Computed properties of Zr2VRh3 (Immm)

Zr2VRh3 was built from Zr2TiRh3 (Immm) by replacing Ti by V.

r2SCAN: meta-GGA DFT (VASP), gave the structure
PBEsol: plane-wave DFT (VASP), relaxed for itself
RPA@r2SCAN: random-phase approximation (VASP), at the r2SCAN geometry
PET-OMat-S: machine-learned potential, relaxed for itself

Computing times, on virtual CPUs of a shared Intel Xeon server
Method | k-points | One run
r2SCAN (VASP) | 12×12×12 | not given
r2SCAN (GPAW) | 12×12×12 | 32 min on 8 CPUs
PBEsol (VASP) | 12×12×12 | not given
RPA@r2SCAN (VASP) | n/a | not given
PET-OMat-S | n/a | under 1 s on 1 CPU
One run is the wall time to compute the 6-atom cell from scratch, at fixed geometry with those k-points, plus any analysis of its bands, orbitals and charges, which differs between methods. The RPA's time for a cell covers about twenty starts of its program, on the primitive cell and several k-meshes, which count as one run.

The RPA's numerical error is about 5 meV per atom in a crystal with a clear gap and 15 in one without, or at times three times that, so it doesn't resolve smaller differences. The density of states is a broadened average over interpolated bands, and can be 20% or more from the value at the Fermi level itself.

data_Zr2VRh3
_symmetry_space_group_name_H-M 'Immm'
_symmetry_Int_Tables_number 71
_cell_length_a 3.176
_cell_length_b 4.328
_cell_length_c 14.551
_cell_angle_alpha 90
_cell_angle_beta 90
_cell_angle_gamma 90
loop_
_atom_site_label
_atom_site_fract_x
_atom_site_fract_y
_atom_site_fract_z
V1 0.5 0 0
Zr1 0 0 0.3261
Rh1 0 0.5 0
Rh2 0 0 0.1342

At 0 K, PET-OMat-S finds no imaginary vibration in a supercell of 48 atoms.

Method | Formation energy (eV/atom) | Volume per atom (Å³) | Bulk modulus (GPa) | Density of states at E_F (states/eV per atom)
r2SCAN | −0.681 | 16.67 | n/a | 0.83
PBEsol | −0.601 | 16.27 | n/a | 0.94
RPA@r2SCAN | −0.646 | n/a | n/a | n/a
PET-OMat-S | −0.616 | 16.95 | 171 | n/a

It has no band gap in r2SCAN, and the states at the Fermi level are mainly V d and Rh d.